Monoclinic Ta2CrC3 from first principles

This crystal was built from Ta2WC3 (C2/m; itself made from TaC by substitution) by replacing W by Cr.

The geometry is from PBEsol (420 eV cutoff) under symmetry constraints. Values from the machine-learned potential SevenNet-l3i5 follow a separate relaxation.

Computing times, on virtual CPUs of a shared Intel Xeon (Granite Rapids) server
Method | k-points | One run
PBEsol | 10×5×10 | 3.1 min on 6 CPUs
SevenNet-l3i5 | n/a | 1.5 s on 1 CPU
One run is the wall time to compute the 12-atom cell from scratch, at fixed geometry with those k-points, plus any analysis of its bands, orbitals and charges, which differs between methods.

The density of states is a broadened average over interpolated bands, and can be 20% or more from the value at the Fermi level itself. The formation energy's elemental references include diamond-cubic C. Bulk Ta2CrC3 was computed with parallel spins. At its relaxed geometry under PBEsol, the lower of two antiparallel starts ends about 30 meV per magnetic atom higher, and no other order was tried.

The crystal is monoclinic (C2/m). Its primitive cell in POSCAR format:
Ta2CrC3
1.0
-3.108 0 0
0 -1.3085 5.9313
1.554 6.6517 0.081
C Ta Cr
6 4 2
Direct
0.5008 0.2512 0.0016
0.1664 0.084 0.3328
0.8336 0.916 0.6672
0.4992 0.7488 0.9984
0.1715 0.5669 0.3429
0.8285 0.4331 0.6571
0.3283 0.1794 0.6566
0 0 0
0.6717 0.8206 0.3434
0 0.5 0
0.337 0.6719 0.674
0.663 0.3281 0.326

Formation energy (eV/atom): PBEsol gives −0.387, SevenNet-l3i5 gives −0.327
Spin moment per atom (μB): PBEsol gives 0.30
Volume per atom (Å³): PBEsol gives 10.25, SevenNet-l3i5 gives 10.47
Bulk modulus (GPa): SevenNet-l3i5 gives 291
Density of states within 0.4 eV of E_F (states/eV per atom): PBEsol gives 0.38

It has no band gap in PBEsol, and the states at the Fermi level are mainly Cr d and Ta d.

At 0 K, SevenNet-l3i5 finds no imaginary vibration in a supercell of 24 atoms.